Relaxed structures: Fe6AlAsN2

One point defect at a time was put into Fe6AlAsN2: Al vacancy; Al-on-Fe antisite (13-fold site). The perfect cell has 40 atoms. Its lattice was held, and the atoms relaxed.

A neutral Al-on-Fe antisite (13-fold site) in Fe6AlAsN2 (I-42m), 40-atom cell, spin-polarized, relaxed in PBE (VASP):
40
Lattice="5.1978 -5.1978 0 5.1978 5.1978 0 -5.1978 0 7.7716" pbc="T T T"
Al 5.196 -0.002 0.029
Fe 7.792 0.027 0.005
Fe 5.225 2.595 0.005
Fe 3.554 -3.582 1.831
Fe 1.616 -1.644 1.831
Fe 6.795 -1.591 1.83
Fe 3.607 1.597 1.83
N 7.825 -0.006 1.947
Al 1.037 1.037 1.946
N 5.192 2.627 1.947
N 5.159 -2.57 1.956
N 2.628 -0.039 1.956
Fe 4.304 4.304 2.034
Fe 4.212 -0.985 2.102
Fe 6.205 1.007 2.06
Fe 0.018 -2.572 3.877
Al 2.603 -2.595 3.908
Fe -2.572 0.018 3.877
Fe 2.514 -0.001 3.901
As 5.216 0.018 3.882
Fe -0.001 2.514 3.901
Al 2.618 2.618 3.906
As -0.017 -0.017 3.984
Fe 4.166 1.019 5.654
Fe 1.019 4.166 5.654
N -0.002 -2.613 5.835
Fe 1.002 -1.022 5.777
N -2.613 -0.002 5.835
N 2.586 -0.001 5.832
Fe -1.022 1.002 5.777
N -0.001 2.586 5.832
Fe -1.583 -1.583 5.933
Fe 1.586 -3.612 5.959
Fe 3.616 -1.582 5.952
Fe 1.585 1.585 5.953
Al 5.152 -0.046 7.629
Fe -0.042 -2.621 7.759
As 2.604 -2.594 7.768
Fe -2.621 -0.042 7.759
As 2.6 2.6 7.751
